Relaxed structures: PtCu3

Films of PtCu3 with (100) faces were cut to different thicknesses. Each has the bulk's composition, and bare surfaces. Indices refer to the conventional cell of the ordered crystal (P2/m). On the tetragonal axes of the simpler crystal in which Cu and Pt aren't told apart, (100) is of the type {103}. The in-plane lattice was held at the bulk's, and all atoms relaxed.

PtCu3 (P2/m), relaxed in LDA:
{"group": "P2/m", "cell": {"a": 4.309, "b": 2.692, "c": 8.537, "beta": 104.33}, "sites": [["Cu", "2m", 0.2195, 0, 0.363], ["Cu", "2m", 0.2589, 0, 0.8833], ["Cu", "2n", 0.2362, 0.5, 0.1194], ["Pt", "2n", 0.2791, 0.5, 0.6299]]}

The (100) surface of PtCu3 (P2/m), 4.2 Å film, relaxed in LDA:
8
Lattice="2.6921 0 0 0 8.558 0 0 0 16.1264" pbc="T T F"
Pt 1.346 2.615 6.473
Cu 0 6.841 7.01
Cu 1.346 0.289 7.258
Cu 0 4.454 7.568
Cu 0 1.961 8.559
Cu 1.346 6.126 8.868
Cu 0 8.132 9.116
Pt 1.346 3.8 9.654

The (100) surface of PtCu3 (P2/m), 8.4 Å film, relaxed in LDA:
16
Lattice="2.6921 0 0 0 8.558 0 0 0 20.3125" pbc="T T F"
Cu 0 7.028 6.663
Pt 1.346 2.596 6.872
Cu 0 4.714 7.234
Cu 1.346 0.182 7.65
Cu 1.346 6.4 8.544
Cu 0 1.847 8.86
Pt 1.346 3.998 9.343
Cu 0 8.098 9.704
Cu 0 5.804 10.608
Pt 1.346 1.346 10.969
Cu 0 3.497 11.452
Cu 1.346 7.501 11.768
Cu 1.346 5.162 12.663
Cu 0 0.63 13.078
Pt 1.346 2.748 13.44
Cu 0 6.873 13.65

The (100) surface of PtCu3 (P2/m), 12.6 Å film, relaxed in LDA:
24
Lattice="2.6921 0 0 0 8.558 0 0 0 24.4986" pbc="T T F"
Cu 0 6.968 6.732
Pt 1.346 2.585 6.763
Cu 0 4.649 7.346
Cu 1.346 0.18 7.625
Cu 1.346 6.377 8.611
Cu 0 1.901 8.751
Pt 1.346 3.989 9.469
Cu 0 8.127 9.688
Cu 0 5.833 10.679
Pt 1.346 1.427 10.859
Cu 0 3.511 11.592
Cu 1.346 7.56 11.769
Cu 1.346 5.27 12.73
Cu 0 0.761 12.907
Pt 1.346 2.845 13.639
Cu 0 6.998 13.819
Cu 0 4.703 14.811
Pt 1.346 0.283 15.029
Cu 0 2.371 15.748
Cu 1.346 6.453 15.887
Cu 1.346 4.093 16.873
Cu 0 8.182 17.152
Pt 1.346 1.687 17.736
Cu 0 5.862 17.766
